Monoclinic HfW2TiO8 from first principles

The starting structure is that of TiO2 (P4_2/mnm), with 1/2 of the Ti replaced by W and 1/4 of the Ti replaced by Hf in one ordered arrangement.

The geometry is from PBEsol (420 eV cutoff) under symmetry constraints. Values from the machine-learned potential MACE-MPA-0 follow a separate relaxation.

Computing times, on virtual CPUs of a shared Intel Xeon (Granite Rapids) server
Method | k-points | One run
PBEsol | 7×11×3 | 2.1 min on 4 CPUs
MACE-MPA-0 | n/a | under 1 s on 1 CPU
One run is the wall time to compute the 12-atom cell from scratch, at fixed geometry with those k-points, plus any analysis of its bands, orbitals and charges, which differs between methods.

A machine-learned potential finds that this structure, once disturbed, distorts and gains at least 7 meV per atom. The density of states is a broadened average over interpolated bands, and can be 20% or more from the value at the Fermi level itself. PBEsol often misses the gap of magnetic compounds like this one. The spins were started parallel, and another order may lie lower.

Monoclinic, P2/m (No. 10), with a = 4.812 Å, b = 2.927 Å, c = 9.627 Å, β = 91.4°
O 2n (0.311, 1/2, 0.351), 2m (0.207, 0, 0.608), 2m (0.208, 0, 0.099), 2n (0.716, 1/2, 0.148)
Ti 1b (0, 1/2, 0)
Hf 1f (0, 1/2, 1/2)
W 2m (0.495, 0, 0.239)

Method | Formation energy (eV/atom) | Spin moment per atom (μB) | Volume per atom (Å³) | Density of states within 0.4 eV of E_F (states/eV per atom)
PBEsol | −2.518 | 0.04 | 11.30 | 0.52
MACE-MPA-0 | n/a | n/a | 12.12 | n/a

It has no band gap in PBEsol, and the states at the Fermi level are mainly W d and Ti d.

At 0 K, MACE-MPA-0 finds it unstable, with imaginary vibration at the zone centre (down to 209i cm⁻¹).